NiCu4Al2 (R3m)

The starting structure is that of Cu (Fm-3m), with 2/7 of the Cu replaced by Al and 1/7 of the Cu replaced by Ni in one ordered arrangement.

Structure relaxed by PBE in the program VASP. Relaxed separately: the machine-learned potential PET-OMat-S.

Computing times, on virtual CPUs of a shared server
Method | k-points | One run
PBE (VASP) | 15×15×15 | 3.5 min on 8 CPUs
PET-OMat-S | n/a | under 1 s on 1 CPU
One run is the wall time to compute the 7-atom cell from scratch, at fixed geometry with those k-points, plus any analysis of its bands, orbitals and charges, which differs between methods.

The properties listed below are for a state with no moment on Ni. The density of states is a broadened average over interpolated bands, and can be 20% or more from the value at the Fermi level itself.

data_NiCu4Al2
_symmetry_space_group_name_H-M 'R3m'
_symmetry_Int_Tables_number 160
_cell_length_a 2.683
_cell_length_b 2.683
_cell_length_c 42.928
_cell_angle_alpha 90
_cell_angle_beta 90
_cell_angle_gamma 120
loop_
_atom_site_label
_atom_site_fract_x
_atom_site_fract_y
_atom_site_fract_z
Al1 0 0 0.9996
Al2 0 0 0.1452
Ni1 0 0 0.8563
Cu1 0 0 0.2843
Cu2 0 0 0.57
Cu3 0 0 0.4298
Cu4 0 0 0.7148

At 0 K, PET-OMat-S finds no imaginary vibration at the zone centre.

Method | Formation energy (eV/atom) | Volume per atom (Å³) | Bulk modulus (GPa) | Density of states at E_F (states/eV per atom)
PBE | −0.094 | 12.74 | n/a | 0.39
PET-OMat-S | −0.088 | 12.59 | 127 | n/a

It has no band gap in PBE. The force field EAM disagrees on the bulk modulus, giving 79 GPa.